Relaxed structures: Pt5In

In Pt5In, one Pt atom in 30 (next to 2 In and 10 Pt) was replaced by Fe, Zn or Ag. All runs used one cell of 36 atoms, in which the atoms and the lattice relaxed.

Pt5In (P-62m), relaxed in r2SCAN:
{"group": "P-62m", "cell": {"a": 4.871, "c": 4.666}, "sites": [["In", "1a", 0, 0, 0], ["Pt", "2c", "1/3", "2/3", 0], ["Pt", "3g", 0, 0.3446, 0.5]]}

Pt5In (P-62m), relaxed in PBEsol:
{"group": "P-62m", "cell": {"a": 4.851, "c": 4.626}, "sites": [["In", "1a", 0, 0, 0], ["Pt", "2c", "1/3", "2/3", 0], ["Pt", "3g", 0, 0.3449, 0.5]]}

Fe substituting for Pt (next to 2 In and 10 Pt) in Pt5In (P-62m), 1 in 30, spin-polarized, relaxed in r2SCAN:
{"group": "Amm2", "cell": {"a": 9.287, "b": 8.442, "c": 14.651}, "sites": [["Fe", "2a", 0, 0, 0.8744], ["In", "4c", 0.2473, 0, 0.3335], ["In", "4c", 0.2494, 0, 0.6664], ["In", "4c", 0.2544, 0, 0.0027], ["Pt", "2a", 0, 0, 0.2156], ["Pt", "2a", 0, 0, 0.5496], ["Pt", "2b", 0.5, 0, 0.2189], ["Pt", "2b", 0.5, 0, 0.5506], ["Pt", "2b", 0.5, 0, 0.8841], ["Pt", "4d", 0, 0.1665, 0.0538], ["Pt", "4d", 0, 0.1728, 0.7247], ["Pt", "4d", 0, 0.1802, 0.392], ["Pt", "4e", 0.5, 0.1718, 0.7249], ["Pt", "4e", 0.5, 0.1726, 0.3904], ["Pt", "4e", 0.5, 0.1735, 0.0584], ["Pt", "8f", 0.2451, 0.1636, 0.8351], ["Pt", "8f", 0.2489, 0.1685, 0.1682], ["Pt", "8f", 0.249, 0.1664, 0.4999]]}

Fe substituting for Pt (next to 2 In and 10 Pt) in Pt5In (P-62m), 1 in 30, spin-polarized, relaxed in PBEsol:
{"group": "Amm2", "cell": {"a": 9.213, "b": 8.399, "c": 14.58}, "sites": [["Fe", "2a", 0, 0, 0.8773], ["In", "4c", 0.2477, 0, 0.3335], ["In", "4c", 0.2497, 0, 0.6662], ["In", "4c", 0.2526, 0, 0.0015], ["Pt", "2a", 0, 0, 0.2169], ["Pt", "2a", 0, 0, 0.5502], ["Pt", "2b", 0.5, 0, 0.219], ["Pt", "2b", 0.5, 0, 0.5507], ["Pt", "2b", 0.5, 0, 0.8844], ["Pt", "4d", 0, 0.1676, 0.0548], ["Pt", "4d", 0, 0.1721, 0.7252], ["Pt", "4d", 0, 0.1799, 0.3921], ["Pt", "4e", 0.5, 0.172, 0.7249], ["Pt", "4e", 0.5, 0.1731, 0.3905], ["Pt", "4e", 0.5, 0.1732, 0.0584], ["Pt", "8f", 0.2454, 0.1639, 0.8345], ["Pt", "8f", 0.249, 0.1681, 0.1676], ["Pt", "8f", 0.2494, 0.1666, 0.4998]]}

Zn substituting for Pt (next to 2 In and 10 Pt) in Pt5In (P-62m), 1 in 30, relaxed in r2SCAN:
{"group": "Amm2", "cell": {"a": 9.286, "b": 8.435, "c": 14.67}, "sites": [["In", "4c", 0.2473, 0, 0.3333], ["In", "4c", 0.2495, 0, 0.6663], ["In", "4c", 0.2539, 0, 0.0015], ["Pt", "2a", 0, 0, 0.2171], ["Pt", "2a", 0, 0, 0.5506], ["Pt", "2b", 0.5, 0, 0.2195], ["Pt", "2b", 0.5, 0, 0.5514], ["Pt", "2b", 0.5, 0, 0.8848], ["Pt", "4d", 0, 0.1669, 0.0554], ["Pt", "4d", 0, 0.1731, 0.7241], ["Pt", "4d", 0, 0.1806, 0.3928], ["Pt", "4e", 0.5, 0.1718, 0.725], ["Pt", "4e", 0.5, 0.173, 0.3913], ["Pt", "4e", 0.5, 0.1731, 0.0586], ["Pt", "8f", 0.2465, 0.1653, 0.834], ["Pt", "8f", 0.2485, 0.1669, 0.4994], ["Pt", "8f", 0.2493, 0.168, 0.1674], ["Zn", "2a", 0, 0, 0.8765]]}

Zn substituting for Pt (next to 2 In and 10 Pt) in Pt5In (P-62m), 1 in 30, relaxed in PBEsol:
{"group": "Amm2", "cell": {"a": 9.215, "b": 8.399, "c": 14.604}, "sites": [["In", "4c", 0.2476, 0, 0.3333], ["In", "4c", 0.2494, 0, 0.6663], ["In", "4c", 0.253, 0, 0.001], ["Pt", "2a", 0, 0, 0.2175], ["Pt", "2a", 0, 0, 0.5509], ["Pt", "2b", 0.5, 0, 0.2194], ["Pt", "2b", 0.5, 0, 0.5513], ["Pt", "2b", 0.5, 0, 0.8848], ["Pt", "4d", 0, 0.168, 0.056], ["Pt", "4d", 0, 0.1733, 0.7245], ["Pt", "4d", 0, 0.1794, 0.3927], ["Pt", "4e", 0.5, 0.172, 0.7249], ["Pt", "4e", 0.5, 0.1731, 0.3912], ["Pt", "4e", 0.5, 0.1733, 0.0585], ["Pt", "8f", 0.247, 0.1656, 0.8338], ["Pt", "8f", 0.2488, 0.1671, 0.4995], ["Pt", "8f", 0.2494, 0.1676, 0.1671], ["Zn", "2a", 0, 0, 0.8779]]}

Ag substituting for Pt (next to 2 In and 10 Pt) in Pt5In (P-62m), 1 in 30, relaxed in r2SCAN:
{"group": "Amm2", "cell": {"a": 9.307, "b": 8.456, "c": 14.663}, "sites": [["Ag", "2a", 0, 0, 0.8883], ["In", "4c", 0.2487, 0, 0.6667], ["In", "4c", 0.2501, 0, 0.3327], ["In", "4c", 0.2535, 0, 0.0001], ["Pt", "2a", 0, 0, 0.2177], ["Pt", "2a", 0, 0, 0.5527], ["Pt", "2b", 0.5, 0, 0.2189], ["Pt", "2b", 0.5, 0, 0.5518], ["Pt", "2b", 0.5, 0, 0.8844], ["Pt", "4d", 0, 0.171, 0.3913], ["Pt", "4d", 0, 0.1725, 0.0578], ["Pt", "4d", 0, 0.1744, 0.7252], ["Pt", "4e", 0.5, 0.1724, 0.7239], ["Pt", "4e", 0.5, 0.1726, 0.3915], ["Pt", "4e", 0.5, 0.1732, 0.058], ["Pt", "8f", 0.2487, 0.1673, 0.4993], ["Pt", "8f", 0.2494, 0.1672, 0.1661], ["Pt", "8f", 0.2508, 0.1683, 0.8326]]}

Ag substituting for Pt (next to 2 In and 10 Pt) in Pt5In (P-62m), 1 in 30, relaxed in PBEsol:
{"group": "Amm2", "cell": {"a": 9.233, "b": 8.418, "c": 14.597}, "sites": [["Ag", "2a", 0, 0, 0.8883], ["In", "4c", 0.2487, 0, 0.6668], ["In", "4c", 0.25, 0, 0.3329], ["In", "4c", 0.2526, 0, 0.9998], ["Pt", "2a", 0, 0, 0.2177], ["Pt", "2a", 0, 0, 0.5523], ["Pt", "2b", 0.5, 0, 0.2186], ["Pt", "2b", 0.5, 0, 0.5516], ["Pt", "2b", 0.5, 0, 0.8843], ["Pt", "4d", 0, 0.1712, 0.3913], ["Pt", "4d", 0, 0.1729, 0.058], ["Pt", "4d", 0, 0.1742, 0.7252], ["Pt", "4e", 0.5, 0.1725, 0.7238], ["Pt", "4e", 0.5, 0.1727, 0.3913], ["Pt", "4e", 0.5, 0.1732, 0.0578], ["Pt", "8f", 0.2489, 0.1673, 0.4995], ["Pt", "8f", 0.2496, 0.1669, 0.1661], ["Pt", "8f", 0.2508, 0.1682, 0.8326]]}
